Relaxed structures from a DFT study of interstitial C in MoSe2 (P63/mmc)

They can include metastable forms and reference structures, such as a clean host or a free molecule. Learned potentials proposed many of the starting structures, and made any amorphous part.

A periodic cell (CMo38Se76, charge -1, atomic moments summing to 0.8 μB), relaxed in r2SCAN+rVV10:
115
Lattice="-11.5687 -8.5875 0 -13.2214 5.725 0 -6.6107 0 -13.0926" pbc="T T T"
Se -16.516 -7.645 -11.504
Se -21.506 -4.77 -11.487
Se -18.182 -4.766 -11.507
Se -14.857 -4.772 -11.491
Se -26.429 -1.917 -11.47
Se -23.141 -1.911 -11.456
Se -19.84 -1.889 -11.483
Se -16.521 -1.891 -11.483
Se -13.223 -1.911 -11.458
Se -9.932 -1.928 -11.475
Se -24.789 0.947 -11.456
Se -21.49 0.949 -11.462
Se -11.579 0.942 -11.465
Se -8.276 0.942 -11.503
Se -18.176 0.954 -11.462
Se -14.876 0.95 -11.453
Se -19.834 3.796 -11.49
Se -16.511 3.8 -11.472
Se -24.792 -4.773 -11.45
Mo -18.18 -6.689 -9.856
Mo -19.85 -3.806 -9.851
Mo -16.513 -3.808 -9.851
Mo -14.869 -6.681 -9.835
Mo -26.445 -3.82 -9.799
Mo -23.138 -3.819 -9.799
Mo -13.223 -3.822 -9.804
Mo -24.791 -0.958 -9.796
Mo -21.487 -0.954 -9.803
Mo -18.18 -0.957 -9.812
Mo -14.876 -0.957 -9.8
Mo -11.568 -0.962 -9.801
Mo -8.271 -0.972 -9.842
Mo -23.139 1.902 -9.799
Mo -19.834 1.902 -9.809
Mo -16.526 1.904 -9.797
Mo -13.223 1.904 -9.796
Mo -9.92 1.907 -9.833
Mo -18.174 4.754 -9.843
Se -16.514 -7.657 -8.211
Se -21.471 -4.777 -8.156
Se -14.889 -4.778 -8.16
Se -18.183 -4.737 -8.247
Se -19.835 -1.919 -8.157
Se -16.531 -1.923 -8.156
Se -8.274 0.931 -8.21
Se -19.834 3.819 -8.164
Se -11.573 -4.772 -8.138
Se -26.455 -1.907 -8.146
Se -23.137 -1.912 -8.137
Se -13.223 -1.915 -8.139
Se -9.908 -1.909 -8.147
Se -18.183 0.947 -8.144
Se -14.875 0.948 -8.134
Se -21.483 0.951 -8.14
Se -11.558 0.954 -8.147
Se -16.537 3.818 -8.146
Se -13.223 3.814 -8.136
Se -18.17 -6.458 -5.919
Se -11.59 -6.675 -4.872
Se -23.124 -3.828 -4.865
Se -13.238 -3.821 -4.864
Se -9.907 -3.793 -4.875
Se -21.474 -0.965 -4.875
Se -18.181 -0.969 -4.864
Se -14.882 -0.963 -4.877
Se -11.549 -0.938 -4.863
Se -19.829 1.937 -4.863
Se -16.536 1.931 -4.873
Se -13.202 1.913 -4.872
Se -14.894 4.79 -4.862
Se -14.965 -6.688 -4.802
Se -19.8 -3.862 -4.816
Se -16.556 -3.865 -4.817
Se -8.224 -0.864 -4.805
Se -4.995 -0.868 -4.807
Se -9.824 1.899 -4.807
C -6.61 1.844 -4.103
Mo -13.235 -7.624 -3.19
Mo -21.483 -4.77 -3.177
Mo -14.876 -4.767 -3.174
Mo -11.567 -4.761 -3.219
Mo -8.26 -4.769 -3.22
Mo -23.141 -1.905 -3.221
Mo -19.833 -1.911 -3.194
Mo -16.527 -1.911 -3.196
Mo -13.219 -1.902 -3.217
Mo -9.904 -1.893 -3.195
Mo -6.609 -1.903 -3.169
Mo -18.18 0.955 -3.215
Mo -14.875 0.959 -3.226
Mo -11.556 0.963 -3.194
Mo -16.536 3.831 -3.194
Mo -13.226 3.824 -3.216
Mo -18.18 -4.842 -3.097
Mo -8.212 0.986 -3.059
Mo -5.008 0.981 -3.057
Se -11.561 -6.667 -1.56
Se -9.911 -3.816 -1.561
Se -21.495 -0.949 -1.559
Se -14.869 -0.943 -1.56
Se -11.57 -0.949 -1.552
Se -16.524 1.906 -1.56
Se -13.231 1.915 -1.561
Se -14.845 -6.657 -1.487
Se -23.153 -3.803 -1.549
Se -19.846 -3.8 -1.508
Se -16.516 -3.799 -1.507
Se -13.204 -3.8 -1.548
Se -6.61 -3.835 -1.547
Se -8.267 -0.984 -1.488
Se -4.951 -0.987 -1.484
Se -18.178 -0.948 -1.549
Se -9.948 1.929 -1.487
Se -14.871 4.775 -1.549
Se -6.611 1.918 -1.321

A periodic cell (CMo38Se76, charge +1, atomic moments summing to 0.9 μB), relaxed in r2SCAN+rVV10:
115
Lattice="-11.5687 -8.5875 0 -13.2214 5.725 0 -6.6107 0 -13.0926" pbc="T T T"
Se -10.033 -1.981 -11.556
Se -16.435 -7.58 -11.508
Se -24.776 -4.778 -11.477
Se -21.468 -4.781 -11.477
Se -18.166 -4.73 -11.518
Se -14.87 -4.748 -11.485
Se -26.419 -1.921 -11.485
Se -23.128 -1.922 -11.484
Se -19.832 -1.906 -11.476
Se -16.536 -1.893 -11.486
Se -13.254 -1.907 -11.481
Se -24.814 0.924 -11.48
Se -21.501 0.947 -11.475
Se -11.569 0.942 -11.473
Se -8.268 0.933 -11.467
Se -18.184 0.967 -11.479
Se -14.881 0.963 -11.478
Se -19.856 3.801 -11.475
Se -16.502 3.814 -11.513
Mo -14.822 -6.651 -9.82
Mo -18.119 -6.574 -9.819
Mo -26.435 -3.829 -9.819
Mo -23.121 -3.824 -9.819
Mo -19.811 -3.821 -9.818
Mo -16.532 -3.798 -9.82
Mo -13.232 -3.815 -9.82
Mo -8.507 -1.101 -9.818
Mo -24.782 -0.978 -9.819
Mo -21.492 -0.96 -9.819
Mo -11.595 -0.984 -9.818
Mo -18.181 -0.943 -9.82
Mo -14.894 -0.946 -9.82
C -6.817 -0.068 -9.827
Mo -23.179 1.893 -9.82
Mo -19.845 1.904 -9.82
Mo -16.53 1.931 -9.82
Mo -13.22 1.902 -9.819
Mo -9.912 1.898 -9.817
Mo -18.089 4.779 -9.82
Se -21.468 -4.779 -8.158
Se -11.592 -4.799 -8.16
Se -14.869 -4.747 -8.156
Se -26.42 -1.92 -8.154
Se -23.13 -1.922 -8.154
Se -19.832 -1.905 -8.163
Se -16.536 -1.892 -8.155
Se -13.255 -1.907 -8.158
Se -21.502 0.947 -8.165
Se -11.57 0.942 -8.164
Se -8.267 0.935 -8.167
Se -18.184 0.966 -8.161
Se -14.881 0.962 -8.161
Se -19.855 3.8 -8.163
Se -13.207 3.808 -8.159
Se -16.436 -7.579 -8.13
Se -18.164 -4.73 -8.12
Se -10.032 -1.981 -8.08
Se -16.503 3.814 -8.126
Se -18.177 -6.678 -4.932
Se -14.872 -6.678 -4.929
Se -11.567 -6.679 -4.93
Se -23.136 -3.816 -4.933
Se -19.832 -3.816 -4.933
Se -16.523 -3.815 -4.93
Se -13.221 -3.817 -4.929
Se -9.918 -3.818 -4.929
Se -21.484 -0.954 -4.933
Se -18.177 -0.954 -4.935
Se -14.872 -0.953 -4.931
Se -11.572 -0.953 -4.928
Se -8.264 -0.954 -4.932
Se -4.96 -0.952 -4.934
Se -19.833 1.908 -4.936
Se -16.525 1.908 -4.933
Se -13.22 1.91 -4.932
Se -9.914 1.907 -4.934
Se -14.873 4.773 -4.931
Mo -13.22 -7.633 -3.272
Mo -21.483 -4.771 -3.274
Mo -18.178 -4.769 -3.274
Mo -14.872 -4.771 -3.27
Mo -11.569 -4.771 -3.269
Mo -8.262 -4.77 -3.274
Mo -23.135 -1.908 -3.273
Mo -19.83 -1.908 -3.276
Mo -16.524 -1.907 -3.273
Mo -13.222 -1.908 -3.27
Mo -9.917 -1.907 -3.273
Mo -6.612 -1.909 -3.276
Mo -18.179 0.954 -3.277
Mo -14.872 0.955 -3.273
Mo -11.568 0.956 -3.272
Mo -8.262 0.955 -3.273
Mo -4.957 0.955 -3.273
Mo -16.528 3.817 -3.275
Mo -13.22 3.818 -3.274
Se -14.872 -6.682 -1.612
Se -11.566 -6.682 -1.613
Se -23.136 -3.816 -1.616
Se -19.831 -3.816 -1.617
Se -16.525 -3.815 -1.613
Se -13.222 -3.817 -1.611
Se -9.914 -3.815 -1.614
Se -6.61 -3.817 -1.617
Se -21.481 -0.953 -1.616
Se -18.178 -0.954 -1.617
Se -14.873 -0.952 -1.612
Se -11.569 -0.952 -1.613
Se -8.264 -0.954 -1.615
Se -4.962 -0.954 -1.618
Se -16.528 1.906 -1.618
Se -13.221 1.913 -1.613
Se -9.914 1.909 -1.615
Se -6.609 1.91 -1.614
Se -14.875 4.769 -1.616

A periodic cell (CMo18Se36, charge +2), relaxed in HSE06:
55
Lattice="9.916 0 0 4.958 8.5875 0 0 0 13.0926" pbc="T T T"
Se 1.796 1.04 1.549
Se 11.43 6.601 1.52
Se 8.303 0.912 1.645
Se 5.018 0.959 1.624
Se 6.632 3.823 1.603
Se 9.915 3.808 1.611
Se 3.339 3.866 1.625
Se 4.937 6.705 1.63
Se 8.24 6.685 1.61
C 14.559 8.463 3.241
Mo 3.374 1.946 3.257
Mo 6.659 1.908 3.258
Mo 10.075 1.921 3.262
Mo 4.988 4.805 3.258
Mo 8.251 4.763 3.258
Mo 11.545 4.774 3.26
Mo 12.924 7.452 3.26
Mo 9.901 7.608 3.258
Mo 6.676 7.762 3.253
Se 8.291 0.915 4.877
Se 5.017 0.959 4.891
Se 6.631 3.822 4.912
Se 9.914 3.808 4.911
Se 3.342 3.864 4.891
Se 4.943 6.709 4.88
Se 8.237 6.687 4.902
Se 1.798 1.035 4.966
Se 11.43 6.601 5
Se 3.314 1.914 8.171
Se 6.621 1.909 8.168
Se 9.922 1.909 8.168
Se 4.965 4.777 8.168
Se 8.268 4.774 8.168
Se 11.573 4.769 8.17
Se 6.615 7.638 8.169
Se 9.918 7.637 8.171
Se 13.224 7.633 8.168
Mo 1.665 0.962 9.803
Mo 4.97 0.961 9.803
Mo 8.274 0.957 9.802
Mo 3.317 3.825 9.803
Mo 6.622 3.823 9.803
Mo 9.924 3.821 9.802
Mo 4.966 6.687 9.803
Mo 8.27 6.685 9.803
Mo 11.575 6.684 9.802
Se 3.315 1.912 11.435
Se 6.622 1.908 11.438
Se 9.922 1.909 11.436
Se 4.965 4.778 11.437
Se 8.269 4.773 11.437
Se 11.573 4.77 11.434
Se 6.614 7.637 11.437
Se 9.918 7.636 11.435
Se 13.224 7.633 11.436

A periodic cell (CMo18Se36, charge +1, net moment 1 μB), relaxed in HSE06:
55
Lattice="9.916 0 0 4.958 8.5875 0 0 0 13.0926" pbc="T T T"
Se 11.48 6.628 1.528
Se 4.992 0.948 1.629
Se 8.282 0.945 1.639
Se 1.748 1.014 1.59
Se 3.317 3.844 1.626
Se 6.625 3.819 1.612
Se 9.914 3.851 1.583
Se 4.955 6.674 1.632
Se 8.274 6.669 1.587
C 14.68 8.523 3.246
Mo 3.355 1.935 3.258
Mo 6.636 1.907 3.257
Mo 9.983 2.014 3.259
Mo 4.973 4.776 3.258
Mo 8.266 4.775 3.257
Mo 11.542 4.789 3.258
Mo 12.992 7.494 3.258
Mo 6.706 7.647 3.254
Mo 9.917 7.596 3.257
Se 4.992 0.947 4.886
Se 8.281 0.945 4.878
Se 1.746 1.01 4.924
Se 3.317 3.844 4.89
Se 6.627 3.818 4.903
Se 9.914 3.85 4.933
Se 4.957 6.675 4.882
Se 8.272 6.669 4.925
Se 11.48 6.628 4.988
Se 3.31 1.91 8.169
Se 6.617 1.908 8.168
Se 9.92 1.908 8.169
Se 4.962 4.774 8.167
Se 8.265 4.772 8.169
Se 11.571 4.77 8.17
Se 6.613 7.636 8.168
Se 9.918 7.635 8.171
Se 13.224 7.634 8.169
Mo 1.661 0.96 9.803
Mo 4.967 0.96 9.804
Mo 8.271 0.958 9.803
Mo 3.314 3.822 9.803
Mo 6.619 3.822 9.803
Mo 9.922 3.821 9.803
Mo 4.965 6.685 9.804
Mo 8.268 6.685 9.804
Mo 11.576 6.684 9.803
Se 3.31 1.91 11.437
Se 6.617 1.908 11.44
Se 9.92 1.909 11.438
Se 4.962 4.774 11.438
Se 8.266 4.772 11.437
Se 11.572 4.77 11.435
Se 6.612 7.636 11.438
Se 9.917 7.635 11.438
Se 13.224 7.634 11.438

A periodic cell (CMo18Se36), relaxed in HSE06:
55
Lattice="9.916 0 0 4.958 8.5875 0 0 0 13.0926" pbc="T T T"
Se 1.652 0.949 1.584
Se 4.955 0.946 1.593
Se 8.261 0.947 1.584
Se 3.318 3.803 1.575
Se 6.6 3.801 1.576
Se 9.915 3.823 1.57
Se 4.958 6.665 1.589
Se 8.258 6.687 1.57
Se 11.572 6.686 1.57
Mo 3.296 1.899 3.224
Mo 6.608 1.896 3.223
Mo 9.91 1.904 3.212
Mo 4.956 4.752 3.222
Mo 8.241 4.779 3.192
Mo 11.584 4.777 3.191
Mo 6.607 7.625 3.217
Mo 9.911 7.617 3.219
Mo 13.217 7.621 3.217
Se 8.264 0.942 4.85
Se 9.917 3.872 4.777
Se 1.646 0.945 4.853
Se 4.957 0.943 4.858
Se 3.3 3.813 4.856
Se 6.618 3.809 4.856
Se 4.959 6.668 4.856
Se 8.256 6.674 4.853
Se 11.574 6.671 4.853
Se 9.918 2.503 7.328
Se 4.958 4.773 8.223
Se 8.206 4.804 8.224
Se 11.628 4.814 8.229
Se 9.918 7.64 8.235
Se 3.246 1.876 8.264
Se 6.659 1.871 8.27
Se 6.583 7.673 8.26
Se 13.255 7.677 8.268
C 9.917 1.66 8.931
Mo 9.928 3.694 9.765
Mo 4.952 0.946 9.887
Mo 3.324 3.812 9.857
Mo 6.601 3.81 9.857
Mo 4.967 6.667 9.895
Mo 8.255 6.691 9.874
Mo 11.582 6.693 9.879
Mo 1.62 0.925 9.973
Mo 8.301 0.931 9.977
Se 8.297 4.728 11.437
Se 11.538 4.729 11.442
Se 3.317 1.921 11.531
Se 6.587 1.918 11.53
Se 4.962 4.749 11.511
Se 9.915 7.62 11.511
Se 9.92 1.922 11.628
Se 6.62 7.58 11.559
Se 13.22 7.584 11.556

A periodic cell (CMo18Se36, charge -1, net moment 1 μB), relaxed in HSE06:
55
Lattice="9.916 0 0 4.958 8.5875 0 0 0 13.0926" pbc="T T T"
Se 1.657 0.947 1.562
Se 4.955 0.946 1.569
Se 8.257 0.944 1.562
Se 3.316 3.809 1.562
Se 6.604 3.807 1.562
Se 9.916 3.817 1.558
Se 4.958 6.663 1.566
Se 8.265 6.679 1.553
Se 11.564 6.679 1.554
Mo 3.301 1.9 3.201
Mo 6.603 1.897 3.199
Mo 9.911 1.895 3.195
Mo 4.956 4.755 3.207
Mo 8.249 4.774 3.184
Mo 11.577 4.772 3.183
Mo 6.614 7.617 3.191
Mo 9.91 7.619 3.204
Mo 13.212 7.614 3.191
Se 1.662 0.929 4.817
Se 4.957 0.946 4.843
Se 8.25 0.928 4.815
Se 3.301 3.813 4.843
Se 6.618 3.808 4.842
Se 9.917 3.855 4.784
Se 4.958 6.672 4.837
Se 8.258 6.672 4.839
Se 11.571 6.671 4.839
Se 9.925 2.16 7.138
Se 4.958 4.77 8.244
Se 3.239 1.891 8.277
Se 6.671 1.89 8.28
Se 8.284 4.744 8.267
Se 11.55 4.751 8.268
Se 9.915 7.637 8.251
Se 6.59 7.69 8.278
Se 13.247 7.69 8.276
C 9.914 1.829 8.936
Mo 4.958 0.955 9.893
Mo 9.922 3.739 9.938
Mo 3.312 3.82 9.881
Mo 6.614 3.819 9.883
Mo 4.964 6.678 9.892
Mo 8.264 6.687 9.893
Mo 11.574 6.691 9.892
Mo 1.602 0.978 9.981
Mo 8.318 0.976 9.979
Se 3.32 1.924 11.54
Se 6.591 1.921 11.539
Se 4.96 4.765 11.518
Se 8.261 4.767 11.52
Se 11.574 4.77 11.519
Se 6.612 7.606 11.546
Se 9.916 7.634 11.516
Se 13.222 7.605 11.544
Se 9.914 1.908 11.685

A periodic cell (CMo18Se36, charge -2), relaxed in HSE06:
55
Lattice="9.916 0 0 4.958 8.5875 0 0 0 13.0926" pbc="T T T"
Se 1.653 0.936 1.583
Se 4.952 0.933 1.58
Se 8.254 0.934 1.585
Se 3.304 3.805 1.586
Se 6.601 3.803 1.586
Se 9.911 3.804 1.582
Se 4.952 6.659 1.588
Se 8.261 6.663 1.577
Se 11.558 6.663 1.581
Mo 3.303 1.888 3.212
Mo 6.595 1.885 3.214
Mo 9.908 1.887 3.223
Mo 4.949 4.75 3.224
Mo 8.256 4.761 3.211
Mo 11.559 4.757 3.212
Mo 6.611 7.607 3.211
Mo 9.904 7.611 3.224
Mo 13.205 7.607 3.214
Se 1.675 0.922 4.834
Se 8.237 0.923 4.836
Se 9.911 3.831 4.838
Se 4.952 0.934 4.865
Se 3.296 3.799 4.863
Se 6.612 3.795 4.862
Se 4.952 6.668 4.861
Se 8.255 6.66 4.863
Se 11.559 6.662 4.865
Se 9.927 1.913 7.111
Se 3.216 1.872 8.307
Se 6.663 1.873 8.304
Se 8.301 4.7 8.312
Se 11.501 4.698 8.309
Se 4.944 4.753 8.274
Se 9.895 7.612 8.288
Se 6.575 7.684 8.312
Se 13.228 7.678 8.304
C 9.909 1.887 8.963
Mo 4.946 0.94 9.923
Mo 3.294 3.8 9.911
Mo 6.602 3.798 9.913
Mo 4.945 6.667 9.916
Mo 8.244 6.66 9.93
Mo 11.56 6.663 9.923
Mo 1.578 0.974 10.018
Mo 8.311 0.969 10.009
Mo 9.904 3.723 10.018
Se 4.944 4.75 11.542
Se 9.901 7.613 11.543
Se 3.31 1.905 11.569
Se 6.577 1.9 11.566
Se 8.228 4.754 11.571
Se 11.577 4.757 11.566
Se 6.59 7.592 11.573
Se 13.207 7.591 11.568
Se 9.895 1.882 11.734

A periodic cell (CMo18Se36, net moment 2 μB), relaxed in HSE06:
55
Lattice="9.916 0 0 4.958 8.5875 0 0 0 13.0926" pbc="T T T"
Se 1.655 0.945 1.574
Se 4.957 0.942 1.569
Se 8.26 0.944 1.575
Se 3.313 3.814 1.569
Se 6.604 3.813 1.569
Se 9.915 3.812 1.573
Se 4.957 6.665 1.57
Se 8.265 6.673 1.567
Se 11.565 6.673 1.568
Mo 3.31 1.903 3.2
Mo 6.596 1.903 3.201
Mo 9.911 1.896 3.209
Mo 4.955 4.76 3.215
Mo 8.25 4.766 3.201
Mo 11.574 4.764 3.2
Mo 6.608 7.61 3.201
Mo 9.91 7.62 3.213
Mo 13.216 7.609 3.202
Se 1.68 0.931 4.813
Se 4.958 0.949 4.845
Se 8.237 0.93 4.816
Se 3.307 3.81 4.849
Se 6.61 3.809 4.849
Se 9.916 3.842 4.814
Se 4.958 6.671 4.849
Se 8.259 6.669 4.848
Se 11.571 6.668 4.847
Se 9.929 1.912 7.143
Se 4.957 4.777 8.239
Se 9.916 7.641 8.236
Se 3.264 1.909 8.263
Se 6.65 1.911 8.265
Se 8.29 4.744 8.263
Se 11.542 4.745 8.263
Se 6.595 7.678 8.264
Se 13.238 7.676 8.265
C 9.909 1.905 8.935
Mo 1.613 0.991 9.948
Mo 4.961 0.956 9.883
Mo 8.307 0.987 9.948
Mo 3.312 3.829 9.881
Mo 6.611 3.831 9.882
Mo 9.922 3.773 9.947
Mo 4.963 6.683 9.883
Mo 8.274 6.693 9.882
Mo 11.565 6.694 9.883
Se 3.317 1.921 11.528
Se 6.596 1.921 11.528
Se 4.958 4.777 11.519
Se 8.255 4.784 11.527
Se 11.579 4.784 11.527
Se 6.613 7.626 11.528
Se 9.917 7.641 11.514
Se 13.219 7.624 11.527
Se 9.914 1.913 11.662

A periodic cell (CMo18Se36, charge +2), relaxed in DD-RSH-CAM:
55
Lattice="9.916 0 0 4.958 8.5875 0 0 0 13.0926" pbc="T T T"
Se 1.797 1.041 1.546
Se 11.431 6.601 1.518
Se 8.302 0.913 1.644
Se 5.018 0.959 1.623
Se 6.631 3.823 1.601
Se 9.916 3.808 1.61
Se 3.339 3.866 1.623
Se 4.938 6.704 1.629
Se 8.24 6.685 1.609
C 14.559 8.463 3.241
Mo 3.374 1.946 3.257
Mo 6.657 1.908 3.258
Mo 10.075 1.919 3.263
Mo 4.987 4.804 3.258
Mo 8.25 4.763 3.258
Mo 11.545 4.774 3.26
Mo 12.924 7.453 3.26
Mo 9.901 7.609 3.258
Mo 6.675 7.763 3.252
Se 8.29 0.917 4.879
Se 5.017 0.959 4.892
Se 6.631 3.822 4.914
Se 9.914 3.808 4.912
Se 3.343 3.864 4.893
Se 4.944 6.708 4.882
Se 8.237 6.687 4.903
Se 1.8 1.035 4.969
Se 11.431 6.602 5.002
Se 3.314 1.913 8.171
Se 6.621 1.909 8.168
Se 9.922 1.908 8.168
Se 4.965 4.777 8.167
Se 8.268 4.774 8.168
Se 11.573 4.769 8.169
Se 6.614 7.637 8.168
Se 9.917 7.636 8.171
Se 13.224 7.633 8.168
Mo 1.665 0.962 9.803
Mo 4.971 0.961 9.803
Mo 8.274 0.957 9.802
Mo 3.317 3.825 9.803
Mo 6.622 3.824 9.803
Mo 9.924 3.821 9.802
Mo 4.966 6.687 9.803
Mo 8.27 6.686 9.804
Mo 11.576 6.684 9.802
Se 3.314 1.911 11.435
Se 6.622 1.908 11.439
Se 9.922 1.909 11.437
Se 4.965 4.778 11.438
Se 8.269 4.773 11.438
Se 11.573 4.77 11.435
Se 6.614 7.637 11.437
Se 9.918 7.636 11.436
Se 13.224 7.633 11.437

A periodic cell (CMo18Se36, charge +1, net moment 1 μB), relaxed in DD-RSH-CAM:
55
Lattice="9.916 0 0 4.958 8.5875 0 0 0 13.0926" pbc="T T T"
Se 11.48 6.628 1.528
Se 4.992 0.948 1.628
Se 8.283 0.945 1.638
Se 1.748 1.014 1.589
Se 3.317 3.845 1.626
Se 6.625 3.82 1.611
Se 9.914 3.851 1.582
Se 4.955 6.674 1.631
Se 8.275 6.67 1.587
C 14.68 8.523 3.246
Mo 3.355 1.934 3.258
Mo 6.636 1.907 3.257
Mo 9.983 2.014 3.259
Mo 4.973 4.776 3.258
Mo 8.266 4.775 3.257
Mo 11.542 4.789 3.258
Mo 12.992 7.494 3.258
Mo 6.706 7.647 3.254
Mo 9.916 7.596 3.257
Se 4.992 0.947 4.887
Se 8.281 0.945 4.879
Se 1.746 1.01 4.924
Se 3.317 3.844 4.89
Se 6.627 3.818 4.904
Se 9.914 3.85 4.934
Se 4.958 6.675 4.883
Se 8.273 6.67 4.926
Se 11.48 6.628 4.989
Se 3.31 1.91 8.168
Se 6.617 1.908 8.168
Se 9.92 1.908 8.168
Se 4.962 4.774 8.166
Se 8.265 4.772 8.168
Se 11.571 4.77 8.169
Se 6.612 7.636 8.168
Se 9.918 7.635 8.17
Se 13.224 7.634 8.168
Mo 1.662 0.961 9.803
Mo 4.967 0.96 9.804
Mo 8.271 0.958 9.803
Mo 3.314 3.822 9.803
Mo 6.619 3.822 9.803
Mo 9.922 3.821 9.803
Mo 4.965 6.685 9.804
Mo 8.268 6.685 9.804
Mo 11.576 6.684 9.803
Se 3.31 1.909 11.438
Se 6.617 1.908 11.441
Se 9.92 1.908 11.439
Se 4.962 4.774 11.439
Se 8.266 4.772 11.438
Se 11.572 4.77 11.436
Se 6.612 7.636 11.438
Se 9.917 7.635 11.438
Se 13.224 7.634 11.438

A periodic cell (CMo18Se36), relaxed in DD-RSH-CAM:
55
Lattice="9.916 0 0 4.958 8.5875 0 0 0 13.0926" pbc="T T T"
Se 1.653 0.949 1.583
Se 4.955 0.946 1.593
Se 8.261 0.947 1.583
Se 3.319 3.803 1.575
Se 6.601 3.801 1.575
Se 9.915 3.823 1.57
Se 4.958 6.665 1.589
Se 8.259 6.687 1.57
Se 11.572 6.686 1.569
Mo 3.295 1.899 3.224
Mo 6.608 1.896 3.223
Mo 9.91 1.904 3.212
Mo 4.956 4.752 3.222
Mo 8.24 4.78 3.193
Mo 11.584 4.777 3.191
Mo 6.608 7.624 3.218
Mo 9.911 7.617 3.22
Mo 13.217 7.621 3.217
Se 9.917 3.872 4.777
Se 1.647 0.945 4.854
Se 4.957 0.943 4.859
Se 8.265 0.942 4.851
Se 3.301 3.813 4.857
Se 6.618 3.809 4.857
Se 4.959 6.668 4.857
Se 8.256 6.674 4.854
Se 11.574 6.671 4.855
Se 9.918 2.501 7.327
Se 4.958 4.773 8.221
Se 8.207 4.804 8.222
Se 11.628 4.814 8.227
Se 9.918 7.64 8.233
Se 3.245 1.875 8.262
Se 6.659 1.87 8.268
Se 6.583 7.672 8.258
Se 13.254 7.676 8.266
C 9.917 1.659 8.932
Mo 9.928 3.694 9.764
Mo 4.952 0.947 9.887
Mo 3.324 3.812 9.857
Mo 6.601 3.809 9.856
Mo 4.968 6.667 9.894
Mo 8.255 6.692 9.875
Mo 11.581 6.694 9.879
Mo 1.62 0.925 9.972
Mo 8.301 0.931 9.977
Se 8.297 4.728 11.437
Se 11.538 4.729 11.442
Se 3.316 1.921 11.532
Se 6.586 1.918 11.531
Se 4.962 4.749 11.512
Se 9.915 7.62 11.512
Se 9.92 1.921 11.63
Se 6.62 7.58 11.56
Se 13.22 7.584 11.556

A periodic cell (CMo18Se36, charge -1, net moment 1 μB), relaxed in DD-RSH-CAM:
55
Lattice="9.916 0 0 4.958 8.5875 0 0 0 13.0926" pbc="T T T"
Se 1.658 0.947 1.562
Se 4.955 0.946 1.569
Se 8.257 0.944 1.562
Se 3.316 3.809 1.562
Se 6.604 3.808 1.562
Se 9.916 3.817 1.558
Se 4.958 6.664 1.566
Se 8.265 6.679 1.553
Se 11.564 6.679 1.554
Mo 3.3 1.9 3.201
Mo 6.603 1.897 3.2
Mo 9.911 1.895 3.194
Mo 4.956 4.755 3.207
Mo 8.248 4.774 3.185
Mo 11.577 4.772 3.183
Mo 6.614 7.617 3.191
Mo 9.91 7.619 3.205
Mo 13.211 7.614 3.191
Se 1.662 0.93 4.819
Se 4.957 0.946 4.844
Se 8.251 0.929 4.816
Se 3.301 3.813 4.845
Se 6.618 3.808 4.844
Se 9.918 3.855 4.785
Se 4.958 6.672 4.839
Se 8.258 6.672 4.841
Se 11.571 6.671 4.841
Se 9.925 2.158 7.137
Se 4.958 4.77 8.242
Se 3.239 1.891 8.275
Se 6.67 1.889 8.278
Se 8.283 4.744 8.265
Se 11.551 4.75 8.267
Se 9.915 7.636 8.25
Se 6.59 7.69 8.276
Se 13.246 7.69 8.274
C 9.914 1.828 8.936
Mo 4.957 0.955 9.893
Mo 9.923 3.739 9.938
Mo 3.313 3.82 9.88
Mo 6.613 3.818 9.882
Mo 4.965 6.679 9.891
Mo 8.263 6.687 9.893
Mo 11.574 6.691 9.892
Mo 1.603 0.978 9.98
Mo 8.318 0.976 9.978
Se 3.32 1.924 11.54
Se 6.591 1.92 11.539
Se 4.96 4.766 11.518
Se 8.26 4.766 11.52
Se 11.575 4.77 11.52
Se 6.611 7.606 11.546
Se 9.917 7.634 11.516
Se 13.223 7.605 11.544
Se 9.914 1.907 11.687

A periodic cell (CMo18Se36, charge -2), relaxed in DD-RSH-CAM:
55
Lattice="9.916 0 0 4.958 8.5875 0 0 0 13.0926" pbc="T T T"
Se 1.653 0.936 1.582
Se 4.953 0.933 1.58
Se 8.253 0.934 1.584
Se 3.304 3.805 1.586
Se 6.602 3.803 1.586
Se 9.911 3.805 1.581
Se 4.952 6.659 1.588
Se 8.261 6.663 1.577
Se 11.558 6.663 1.58
Mo 3.303 1.888 3.212
Mo 6.596 1.885 3.214
Mo 9.908 1.887 3.223
Mo 4.949 4.749 3.225
Mo 8.257 4.761 3.211
Mo 11.558 4.757 3.213
Mo 6.612 7.607 3.212
Mo 9.904 7.611 3.225
Mo 13.205 7.607 3.215
Se 1.675 0.922 4.835
Se 8.238 0.923 4.837
Se 9.911 3.831 4.84
Se 4.952 0.934 4.867
Se 3.297 3.799 4.864
Se 6.612 3.795 4.863
Se 4.952 6.667 4.863
Se 8.255 6.66 4.865
Se 11.559 6.662 4.867
Se 9.926 1.913 7.111
Se 3.216 1.872 8.306
Se 6.662 1.873 8.302
Se 8.301 4.7 8.31
Se 11.501 4.698 8.308
Se 4.944 4.753 8.273
Se 9.895 7.612 8.287
Se 6.575 7.684 8.31
Se 13.227 7.678 8.303
C 9.909 1.887 8.964
Mo 4.945 0.94 9.923
Mo 3.295 3.8 9.91
Mo 6.602 3.798 9.912
Mo 4.945 6.667 9.915
Mo 8.243 6.659 9.931
Mo 11.56 6.663 9.923
Mo 1.578 0.974 10.018
Mo 8.311 0.969 10.008
Mo 9.904 3.722 10.017
Se 4.944 4.75 11.542
Se 9.901 7.613 11.543
Se 3.31 1.906 11.57
Se 6.577 1.9 11.566
Se 8.228 4.753 11.571
Se 11.577 4.757 11.566
Se 6.59 7.592 11.574
Se 13.207 7.591 11.568
Se 9.895 1.882 11.735
